In2GaSb2As (Imm2)

This crystal was derived from In2GaP2As (Imm2; itself made from InP by substitution) by replacing P by Sb.

Method
We optimised the atoms and lattice with plane-wave PBEsol in our DFT code, keeping the symmetry. For comparison we relaxed it with the machine-learned potential PET-OMAD-S+D3(BJ), r2SCAN (our DFT code) and PBE+D2 (Quantum ESPRESSO).

Computing times, on virtual CPUs of a shared Intel Xeon (Granite Rapids) server
Method | k-points | One run
PBEsol (our DFT code) | 6×6×6 | 1.8 min on 1 CPU
PBE+D2 (Quantum ESPRESSO) | 6×6×6 | not given
r2SCAN (our DFT code) | 6×6×6 | 2.8 min on 1 CPU
PET-OMAD-S+D3(BJ) | n/a | under 1 s on 1 CPU
One run is the wall time to compute the 6-atom cell from scratch, at fixed geometry with those k-points, plus any analysis of its bands, orbitals and charges, which differs between methods.

Structure
The crystal is orthorhombic, Imm2 (No. 44), with a = 4.403 Å, b = 13.269 Å, c = 6.223 Å. Its sites are Sb 4d (0, 0.1594, 0.764); Ga 2a (0, 0, 0.019); As 2b (1/2, 0, 0.226); In 4d (0, 0.3441, 0.989). In has 1 As at 2.64 and 3 Sb at 2.79 to 2.82 Å; Ga has 2 As at 2.55 and 2 Sb at 2.64 Å.

Properties
Method | Formation energy (eV/atom) | Volume per atom (Å³) | Bulk modulus (GPa) | Highest TO phonon at Γ (cm⁻¹)
PBEsol | −0.105 | 30.30 | 49 | 220
PET-OMAD-S+D3(BJ) | −0.042 | 29.22 | 52 | 231
r2SCAN | −0.258 | 30.72 | 50 | 223
PBE+D2 | 0.062 | 29.74 | n/a | n/a

It has no band gap in PBEsol.

Stability
At 0 K, PBEsol finds no imaginary vibration at the zone centre.